Relaxed structures: UMn4Al8

In UMn4Al8, every Mn atom was replaced by Fe or Mo. Each began in the structure of UMn4Al8, and the atoms and the lattice relaxed within its symmetry.

UMn4Al8 (I4/mmm), spin-polarized, relaxed in PBEsol (VASP) (doubtful):
{"group": "I4/mmm", "cell": {"a": 8.664, "c": 5.077}, "sites": [["Al", "8i", 0, 0.3401, 0], ["Al", "8j", 0, 0.2197, 0.5], ["Mn", "8f", 0.25, 0.25, 0.25], ["U", "2a", 0, 0, 0]]}

UMn4Al8 (I4/mmm), spin-polarized, relaxed in LDA (our DFT code) (doubtful):
{"group": "I4/mmm", "cell": {"a": 8.6, "c": 4.847}, "sites": [["Al", "8i", 0, 0.3426, 0], ["Al", "8j", 0, 0.2171, 0.5], ["Mn", "8f", 0.25, 0.25, 0.25], ["U", "2a", 0, 0, 0]]}

UMn4Al8 (I4/mmm), spin-polarized, relaxed in r2SCAN (our DFT code) (doubtful):
{"group": "I4/mmm", "cell": {"a": 8.861, "c": 5.156}, "sites": [["Al", "8i", 0, 0.3415, 0], ["Al", "8j", 0, 0.2249, 0.5], ["Mn", "8f", 0.25, 0.25, 0.25], ["U", "2a", 0, 0, 0]]}

UFe4Al8 (I4/mmm), spin-polarized, relaxed in PBEsol (VASP):
{"group": "I4/mmm", "cell": {"a": 8.586, "c": 4.946}, "sites": [["Al", "8i", 0, 0.3417, 0], ["Al", "8j", 0, 0.2182, 0.5], ["Fe", "8f", 0.25, 0.25, 0.25], ["U", "2a", 0, 0, 0]]}

UFe4Al8 (I4/mmm), spin-polarized, relaxed in LDA (our DFT code):
{"group": "I4/mmm", "cell": {"a": 8.501, "c": 4.906}, "sites": [["Al", "8i", 0, 0.3411, 0], ["Al", "8j", 0, 0.2184, 0.5], ["Fe", "8f", 0.25, 0.25, 0.25], ["U", "2a", 0, 0, 0]]}
